Crystal record: TiRh4Zn2Ge (P4/mmm)

TiRh4Zn2Ge was built from TiRh4Zn2Al (P4/mmm) by replacing Al by Ge.

How was it computed?
Structure relaxed by r2SCAN in our DFT code. Also run on that structure: the hybrid HSE06 (our DFT code). Relaxed separately: PBEsol (our DFT code).

Computing times, on virtual CPUs of a shared AMD EPYC server
Method | k-points | One run
r2SCAN (our DFT code) | 10×10×7 | 59 s on 1 CPU
PBEsol (our DFT code) | 10×10×7 | 36 s on 1 CPU
MS-PBEl (VASP) | 10×10×7 | not given
r2SCAN+D3(BJ) (our DFT code) | 10×10×7 | 38 s on 1 CPU
HSE06 (our DFT code) | 8×8×6 | 48 s on 8 CPUs
PBEsol+DMFT (w2dynamics) | 10×10×8 | not given
One run is the wall time to compute the 8-atom cell from scratch, at fixed geometry with those k-points, plus any analysis of its bands, orbitals and charges, which differs between methods. DMFT's k-points and times are for primitive cells, which can have fewer atoms, and one run covers its bands and all the iterations of its loop.

The resistivity is only the part that phonons cause in a perfect, ordered crystal, by the Boltzmann equation with harmonic phonons and no thermal expansion. In tests, half of 74 compounds measured 1.1 to 2 times r2SCAN's value, or 1.2 to 2.1 times PBEsol's, in part from their defects. A quarter measured more, carbides often several times as much, and a few about a third less than was computed. The mean over directions is the inverse of the mean conductivity, and is near a polycrystal's value. HSE06 tends to make a metal's bands too wide and its moments too large, so a GGA is often nearer to measurement. The density of states is a broadened average over interpolated bands, and can be 20% or more from the value at the Fermi level itself.

Where are the atoms?
The crystal is tetragonal (P4/mmm). Its primitive cell in POSCAR format:
TiRh4Zn2Ge
1.0
4.2113 0 0
0 4.2113 0
0 0 6.1341
Ge Ti Zn Rh
1 1 2 4
Direct
0.5 0.5 0.5
0 0 0
0 0 0.5
0.5 0.5 0
0 0.5 0.2573
0 0.5 0.7427
0.5 0 0.2573
0.5 0 0.7427

What does the calculation predict?
Property | r2SCAN | HSE06 | PBEsol
Formation energy (eV/atom) | −0.715 | n/a | −0.679
Volume per atom (Å³) | 13.60 | n/a | 13.43
Resistivity from phonons at 300 K (mean over directions), in μΩ cm | 12.17 | n/a | 12.54
Bulk modulus (GPa) | n/a | n/a | 218
Density of states at E_F (states/eV per atom) | 0.28 | 0.20 | 0.30
Shear modulus (GPa) | n/a | n/a | 79

It has no band gap in r2SCAN. It has none in HSE06 either. Dynamical mean-field theory (PBEsol+DMFT in w2dynamics; U = 4.5 eV and J = 0.67 eV on Rh d; U = 3.7 eV and J = 0.57 eV on Ti d) describes the paramagnet at 600 K. Such results depend on U and J. The paramagnet is a Fermi liquid. It has a mass enhancement of 1.1 and no large unscreened d moment.

What is known of its stability?
At 0 K, r2SCAN finds no imaginary vibration in a supercell of 144 atoms.